Relaxed structures: Ti5Ta3N4

In Ti5Ta3N4, one Ti atom in 20 (site 1 of 5) was replaced by Zr, Nb or W. All runs used one cell of 48 atoms, in which the atoms and the lattice relaxed.

Ti5Ta3N4 (P4mm), relaxed in BEEF-vdW (VASP):
{"group": "P4mm", "cell": {"a": 3.076, "c": 16.192}, "sites": [["N", "1a", 0, 0, 0.4726], ["N", "1a", 0, 0, 0.9816], ["N", "1b", 0.5, 0.5, 0.353], ["N", "1b", 0.5, 0.5, 0.8436], ["Ta", "1a", 0, 0, 0.3307], ["Ta", "1b", 0.5, 0.5, 0.4946], ["Ta", "1b", 0.5, 0.5, 0.977], ["Ti", "1a", 0, 0, 0.1107], ["Ti", "1a", 0, 0, 0.6136], ["Ti", "1a", 0, 0, 0.8522], ["Ti", "1b", 0.5, 0.5, 0.2125], ["Ti", "1b", 0.5, 0.5, 0.718]]}

Ti5Ta3N4 (P4mm), relaxed in HSE06 (our DFT code):
{"group": "P4mm", "cell": {"a": 3.047, "c": 16.118}, "sites": [["N", "1a", 0, 0, 0.4726], ["N", "1a", 0, 0, 0.9819], ["N", "1b", 0.5, 0.5, 0.3534], ["N", "1b", 0.5, 0.5, 0.8427], ["Ta", "1a", 0, 0, 0.3315], ["Ta", "1b", 0.5, 0.5, 0.4941], ["Ta", "1b", 0.5, 0.5, 0.9755], ["Ti", "1a", 0, 0, 0.1096], ["Ti", "1a", 0, 0, 0.6136], ["Ti", "1a", 0, 0, 0.8535], ["Ti", "1b", 0.5, 0.5, 0.2128], ["Ti", "1b", 0.5, 0.5, 0.7187]]}

Zr substituting for Ti (site 1 of 5) in Ti5Ta3N4 (P4mm), 1 in 20, relaxed in r2SCAN (our DFT code):
{"group": "I4mm", "cell": {"a": 6.127, "c": 32.522}, "sites": [["N", "2a", 0, 0, 0.0081], ["N", "2a", 0, 0, 0.2654], ["N", "2a", 0, 0, 0.509], ["N", "2a", 0, 0, 0.7662], ["N", "4b", 0, 0.5, 0.0086], ["N", "4b", 0, 0.5, 0.2651], ["N", "8c", 0.2499, 0.2499, 0.3245], ["N", "8c", 0.25, 0.25, 0.5768], ["Ta", "2a", 0, 0, 0.3356], ["Ta", "2a", 0, 0, 0.8357], ["Ta", "4b", 0, 0.5, 0.3353], ["Ta", "8c", 0.2491, 0.2491, 0.255], ["Ta", "8c", 0.2498, 0.2498, 0.5107], ["Ti", "2a", 0, 0, 0.0717], ["Ti", "2a", 0, 0, 0.1946], ["Ti", "2a", 0, 0, 0.4448], ["Ti", "2a", 0, 0, 0.5731], ["Ti", "2a", 0, 0, 0.9444], ["Ti", "4b", 0, 0.5, 0.0722], ["Ti", "4b", 0, 0.5, 0.1941], ["Ti", "4b", 0, 0.5, 0.4447], ["Ti", "8c", 0.2426, 0.2426, 0.1389], ["Ti", "8c", 0.2495, 0.2495, 0.394], ["Zr", "2a", 0, 0, 0.6922]]}

Zr substituting for Ti (site 1 of 5) in Ti5Ta3N4 (P4mm), 1 in 20, relaxed in PBEsol (our DFT code):
{"group": "I4mm", "cell": {"a": 6.103, "c": 32.155}, "sites": [["N", "2a", 0, 0, 0.008], ["N", "2a", 0, 0, 0.265], ["N", "2a", 0, 0, 0.5089], ["N", "2a", 0, 0, 0.7655], ["N", "4b", 0, 0.5, 0.0084], ["N", "4b", 0, 0.5, 0.2642], ["N", "8c", 0.2499, 0.2499, 0.3252], ["N", "8c", 0.25, 0.25, 0.5769], ["Ta", "2a", 0, 0, 0.335], ["Ta", "2a", 0, 0, 0.8349], ["Ta", "4b", 0, 0.5, 0.3342], ["Ta", "8c", 0.2489, 0.2489, 0.2559], ["Ta", "8c", 0.2498, 0.2498, 0.5105], ["Ti", "2a", 0, 0, 0.0719], ["Ti", "2a", 0, 0, 0.1951], ["Ti", "2a", 0, 0, 0.4445], ["Ti", "2a", 0, 0, 0.5732], ["Ti", "2a", 0, 0, 0.9439], ["Ti", "4b", 0, 0.5, 0.0724], ["Ti", "4b", 0, 0.5, 0.1944], ["Ti", "4b", 0, 0.5, 0.4443], ["Ti", "8c", 0.242, 0.242, 0.1391], ["Ti", "8c", 0.2493, 0.2493, 0.3939], ["Zr", "2a", 0, 0, 0.6923]]}

Zr substituting for Ti (site 1 of 5) in Ti5Ta3N4 (P4mm), 1 in 20, relaxed in BEEF-vdW (VASP):
{"group": "I4mm", "cell": {"a": 6.157, "c": 32.661}, "sites": [["N", "2a", 0, 0, 0.0081], ["N", "2a", 0, 0, 0.2655], ["N", "2a", 0, 0, 0.5089], ["N", "2a", 0, 0, 0.766], ["N", "4b", 0, 0.5, 0.0085], ["N", "4b", 0, 0.5, 0.265], ["N", "8c", 0.2498, 0.2498, 0.3246], ["N", "8c", 0.2499, 0.2499, 0.5768], ["Ta", "2a", 0, 0, 0.3359], ["Ta", "2a", 0, 0, 0.8357], ["Ta", "4b", 0, 0.5, 0.3356], ["Ta", "8c", 0.249, 0.249, 0.2548], ["Ta", "8c", 0.2497, 0.2497, 0.5106], ["Ti", "2a", 0, 0, 0.0719], ["Ti", "2a", 0, 0, 0.1947], ["Ti", "2a", 0, 0, 0.4445], ["Ti", "2a", 0, 0, 0.5732], ["Ti", "2a", 0, 0, 0.9442], ["Ti", "4b", 0, 0.5, 0.0724], ["Ti", "4b", 0, 0.5, 0.1939], ["Ti", "4b", 0, 0.5, 0.4444], ["Ti", "8c", 0.2418, 0.2418, 0.139], ["Ti", "8c", 0.2497, 0.2497, 0.3942], ["Zr", "2a", 0, 0, 0.6919]]}

Zr substituting for Ti (site 1 of 5) in Ti5Ta3N4 (P4mm), 1 in 20, relaxed in HSE06 (our DFT code):
{"group": "I4mm", "cell": {"a": 6.102, "c": 32.506}, "sites": [["N", "2a", 0, 0, 0.0078], ["N", "2a", 0, 0, 0.2653], ["N", "2a", 0, 0, 0.5088], ["N", "2a", 0, 0, 0.7659], ["N", "4b", 0, 0.5, 0.0083], ["N", "4b", 0, 0.5, 0.265], ["N", "8c", 0.2498, 0.2498, 0.3244], ["N", "8c", 0.25, 0.25, 0.0773], ["Ta", "2a", 0, 0, 0.3354], ["Ta", "2a", 0, 0, 0.8353], ["Ta", "4b", 0, 0.5, 0.3352], ["Ta", "8c", 0.249, 0.249, 0.2549], ["Ta", "8c", 0.2498, 0.2498, 0.0114], ["Ti", "2a", 0, 0, 0.0713], ["Ti", "2a", 0, 0, 0.1942], ["Ti", "2a", 0, 0, 0.4452], ["Ti", "2a", 0, 0, 0.5726], ["Ti", "2a", 0, 0, 0.9447], ["Ti", "4b", 0, 0.5, 0.0718], ["Ti", "4b", 0, 0.5, 0.1937], ["Ti", "4b", 0, 0.5, 0.445], ["Ti", "8c", 0.243, 0.243, 0.1387], ["Ti", "8c", 0.2496, 0.2496, 0.394], ["Zr", "2a", 0, 0, 0.6923]]}

Nb substituting for Ti (site 1 of 5) in Ti5Ta3N4 (P4mm), 1 in 20, relaxed in r2SCAN (our DFT code):
{"group": "I4mm", "cell": {"a": 6.134, "c": 32.189}, "sites": [["N", "2a", 0, 0, 0.009], ["N", "2a", 0, 0, 0.2639], ["N", "2a", 0, 0, 0.5094], ["N", "2a", 0, 0, 0.7647], ["N", "4b", 0, 0.5, 0.0092], ["N", "4b", 0, 0.5, 0.2637], ["N", "8c", 0.2498, 0.2498, 0.0781], ["N", "8c", 0.25, 0.25, 0.8236], ["Nb", "2a", 0, 0, 0.6929], ["Ta", "2a", 0, 0, 0.3344], ["Ta", "2a", 0, 0, 0.8348], ["Ta", "4b", 0, 0.5, 0.3345], ["Ta", "8c", 0.2498, 0.2498, 0.2531], ["Ta", "8c", 0.2499, 0.2499, 0.0114], ["Ti", "2a", 0, 0, 0.0735], ["Ti", "2a", 0, 0, 0.1936], ["Ti", "2a", 0, 0, 0.4449], ["Ti", "2a", 0, 0, 0.5739], ["Ti", "2a", 0, 0, 0.9446], ["Ti", "4b", 0, 0.5, 0.0736], ["Ti", "4b", 0, 0.5, 0.1934], ["Ti", "4b", 0, 0.5, 0.4448], ["Ti", "8c", 0.2483, 0.2483, 0.1407], ["Ti", "8c", 0.2495, 0.2495, 0.3936]]}

Nb substituting for Ti (site 1 of 5) in Ti5Ta3N4 (P4mm), 1 in 20, relaxed in PBEsol (our DFT code):
{"group": "I4mm", "cell": {"a": 6.113, "c": 31.815}, "sites": [["N", "2a", 0, 0, 0.0088], ["N", "2a", 0, 0, 0.263], ["N", "2a", 0, 0, 0.5092], ["N", "2a", 0, 0, 0.764], ["N", "4b", 0, 0.5, 0.009], ["N", "4b", 0, 0.5, 0.2626], ["N", "8c", 0.2498, 0.2498, 0.8246], ["N", "8c", 0.2498, 0.2498, 0.0781], ["Nb", "2a", 0, 0, 0.6931], ["Ta", "2a", 0, 0, 0.3335], ["Ta", "2a", 0, 0, 0.8341], ["Ta", "4b", 0, 0.5, 0.333], ["Ta", "8c", 0.2499, 0.2499, 0.2544], ["Ta", "8c", 0.25, 0.25, 0.5112], ["Ti", "2a", 0, 0, 0.0737], ["Ti", "2a", 0, 0, 0.194], ["Ti", "2a", 0, 0, 0.4444], ["Ti", "2a", 0, 0, 0.5741], ["Ti", "2a", 0, 0, 0.944], ["Ti", "4b", 0, 0.5, 0.0738], ["Ti", "4b", 0, 0.5, 0.1938], ["Ti", "4b", 0, 0.5, 0.4443], ["Ti", "8c", 0.2481, 0.2481, 0.141], ["Ti", "8c", 0.2493, 0.2493, 0.3935]]}

Nb substituting for Ti (site 1 of 5) in Ti5Ta3N4 (P4mm), 1 in 20, relaxed in BEEF-vdW (VASP):
{"group": "I4mm", "cell": {"a": 6.165, "c": 32.322}, "sites": [["N", "2a", 0, 0, 0.0089], ["N", "2a", 0, 0, 0.2639], ["N", "2a", 0, 0, 0.5093], ["N", "2a", 0, 0, 0.7645], ["N", "4b", 0, 0.5, 0.0091], ["N", "4b", 0, 0.5, 0.2636], ["N", "8c", 0.2498, 0.2498, 0.0781], ["N", "8c", 0.25, 0.25, 0.3237], ["Nb", "2a", 0, 0, 0.6927], ["Ta", "2a", 0, 0, 0.3348], ["Ta", "2a", 0, 0, 0.835], ["Ta", "4b", 0, 0.5, 0.3346], ["Ta", "8c", 0.2496, 0.2496, 0.2529], ["Ta", "8c", 0.25, 0.25, 0.5114], ["Ti", "2a", 0, 0, 0.0737], ["Ti", "2a", 0, 0, 0.1934], ["Ti", "2a", 0, 0, 0.4446], ["Ti", "2a", 0, 0, 0.5741], ["Ti", "2a", 0, 0, 0.9443], ["Ti", "4b", 0, 0.5, 0.0738], ["Ti", "4b", 0, 0.5, 0.1933], ["Ti", "4b", 0, 0.5, 0.4445], ["Ti", "8c", 0.2481, 0.2481, 0.1408], ["Ti", "8c", 0.2496, 0.2496, 0.3938]]}

Nb substituting for Ti (site 1 of 5) in Ti5Ta3N4 (P4mm), 1 in 20, relaxed in HSE06 (our DFT code):
{"group": "I4mm", "cell": {"a": 6.107, "c": 32.194}, "sites": [["N", "2a", 0, 0, 0.0087], ["N", "2a", 0, 0, 0.2639], ["N", "2a", 0, 0, 0.5092], ["N", "2a", 0, 0, 0.7644], ["N", "4b", 0, 0.5, 0.009], ["N", "4b", 0, 0.5, 0.2636], ["N", "8c", 0.2498, 0.2498, 0.0785], ["N", "8c", 0.25, 0.25, 0.8234], ["Nb", "2a", 0, 0, 0.6929], ["Ta", "2a", 0, 0, 0.3341], ["Ta", "2a", 0, 0, 0.8344], ["Ta", "4b", 0, 0.5, 0.3343], ["Ta", "8c", 0.2496, 0.2496, 0.0122], ["Ta", "8c", 0.2498, 0.2498, 0.2531], ["Ti", "2a", 0, 0, 0.0731], ["Ti", "2a", 0, 0, 0.1936], ["Ti", "2a", 0, 0, 0.4454], ["Ti", "2a", 0, 0, 0.5735], ["Ti", "2a", 0, 0, 0.945], ["Ti", "4b", 0, 0.5, 0.0732], ["Ti", "4b", 0, 0.5, 0.1933], ["Ti", "4b", 0, 0.5, 0.4451], ["Ti", "8c", 0.248, 0.248, 0.1405], ["Ti", "8c", 0.2497, 0.2497, 0.3936]]}

W substituting for Ti (site 1 of 5) in Ti5Ta3N4 (P4mm), 1 in 20, relaxed in r2SCAN (our DFT code):
{"group": "I4mm", "cell": {"a": 6.141, "c": 31.903}, "sites": [["N", "2a", 0, 0, 0.0098], ["N", "2a", 0, 0, 0.2625], ["N", "2a", 0, 0, 0.5097], ["N", "2a", 0, 0, 0.7635], ["N", "4b", 0, 0.5, 0.0098], ["N", "4b", 0, 0.5, 0.2626], ["N", "8c", 0.2499, 0.2499, 0.8229], ["N", "8c", 0.2499, 0.2499, 0.079], ["Ta", "2a", 0, 0, 0.3336], ["Ta", "2a", 0, 0, 0.8343], ["Ta", "4b", 0, 0.5, 0.3337], ["Ta", "8c", 0.2496, 0.2496, 0.7516], ["Ta", "8c", 0.2498, 0.2498, 0.012], ["Ti", "2a", 0, 0, 0.0752], ["Ti", "2a", 0, 0, 0.1926], ["Ti", "2a", 0, 0, 0.4449], ["Ti", "2a", 0, 0, 0.5745], ["Ti", "2a", 0, 0, 0.9447], ["Ti", "4b", 0, 0.5, 0.0749], ["Ti", "4b", 0, 0.5, 0.1929], ["Ti", "4b", 0, 0.5, 0.4448], ["Ti", "8c", 0.2477, 0.2477, 0.6422], ["Ti", "8c", 0.2495, 0.2495, 0.3934], ["W", "2a", 0, 0, 0.6932]]}

W substituting for Ti (site 1 of 5) in Ti5Ta3N4 (P4mm), 1 in 20, relaxed in PBEsol (our DFT code):
{"group": "I4mm", "cell": {"a": 6.123, "c": 31.531}, "sites": [["N", "2a", 0, 0, 0.0094], ["N", "2a", 0, 0, 0.2614], ["N", "2a", 0, 0, 0.5096], ["N", "2a", 0, 0, 0.7631], ["N", "4b", 0, 0.5, 0.0095], ["N", "4b", 0, 0.5, 0.2615], ["N", "8c", 0.2497, 0.2497, 0.824], ["N", "8c", 0.2499, 0.2499, 0.0791], ["Ta", "2a", 0, 0, 0.3323], ["Ta", "2a", 0, 0, 0.8337], ["Ta", "4b", 0, 0.5, 0.3321], ["Ta", "8c", 0.249, 0.249, 0.7531], ["Ta", "8c", 0.2497, 0.2497, 0.0117], ["Ti", "2a", 0, 0, 0.0752], ["Ti", "2a", 0, 0, 0.1929], ["Ti", "2a", 0, 0, 0.4444], ["Ti", "2a", 0, 0, 0.5748], ["Ti", "2a", 0, 0, 0.944], ["Ti", "4b", 0, 0.5, 0.075], ["Ti", "4b", 0, 0.5, 0.1933], ["Ti", "4b", 0, 0.5, 0.4443], ["Ti", "8c", 0.2475, 0.2475, 0.6425], ["Ti", "8c", 0.2491, 0.2491, 0.3932], ["W", "2a", 0, 0, 0.6935]]}

W substituting for Ti (site 1 of 5) in Ti5Ta3N4 (P4mm), 1 in 20, relaxed in BEEF-vdW (VASP):
{"group": "I4mm", "cell": {"a": 6.172, "c": 32.058}, "sites": [["N", "2a", 0, 0, 0.0096], ["N", "2a", 0, 0, 0.2625], ["N", "2a", 0, 0, 0.5096], ["N", "2a", 0, 0, 0.7635], ["N", "4b", 0, 0.5, 0.0096], ["N", "4b", 0, 0.5, 0.2626], ["N", "8c", 0.2499, 0.2499, 0.079], ["N", "8c", 0.2499, 0.2499, 0.823], ["Ta", "2a", 0, 0, 0.3338], ["Ta", "2a", 0, 0, 0.8346], ["Ta", "4b", 0, 0.5, 0.3339], ["Ta", "8c", 0.2498, 0.2498, 0.0119], ["Ta", "8c", 0.2498, 0.2498, 0.7515], ["Ti", "2a", 0, 0, 0.0752], ["Ti", "2a", 0, 0, 0.1924], ["Ti", "2a", 0, 0, 0.4446], ["Ti", "2a", 0, 0, 0.5747], ["Ti", "2a", 0, 0, 0.9444], ["Ti", "4b", 0, 0.5, 0.075], ["Ti", "4b", 0, 0.5, 0.1927], ["Ti", "4b", 0, 0.5, 0.4446], ["Ti", "8c", 0.2478, 0.2478, 0.6422], ["Ti", "8c", 0.2494, 0.2494, 0.3936], ["W", "2a", 0, 0, 0.693]]}

W substituting for Ti (site 1 of 5) in Ti5Ta3N4 (P4mm), 1 in 20, relaxed in HSE06 (our DFT code):
{"group": "I4mm", "cell": {"a": 6.112, "c": 31.945}, "sites": [["N", "2a", 0, 0, 0.0095], ["N", "2a", 0, 0, 0.2628], ["N", "2a", 0, 0, 0.5093], ["N", "2a", 0, 0, 0.7632], ["N", "4b", 0, 0.5, 0.0094], ["N", "4b", 0, 0.5, 0.2626], ["N", "8c", 0.2499, 0.2499, 0.0794], ["N", "8c", 0.25, 0.25, 0.8227], ["Ta", "2a", 0, 0, 0.3336], ["Ta", "2a", 0, 0, 0.834], ["Ta", "4b", 0, 0.5, 0.3335], ["Ta", "8c", 0.2498, 0.2498, 0.7518], ["Ta", "8c", 0.25, 0.25, 0.0128], ["Ti", "2a", 0, 0, 0.0746], ["Ti", "2a", 0, 0, 0.1928], ["Ti", "2a", 0, 0, 0.4452], ["Ti", "2a", 0, 0, 0.574], ["Ti", "2a", 0, 0, 0.9451], ["Ti", "4b", 0, 0.5, 0.0743], ["Ti", "4b", 0, 0.5, 0.1929], ["Ti", "4b", 0, 0.5, 0.4452], ["Ti", "8c", 0.2484, 0.2484, 0.6418], ["Ti", "8c", 0.2498, 0.2498, 0.3933], ["W", "2a", 0, 0, 0.6931]]}
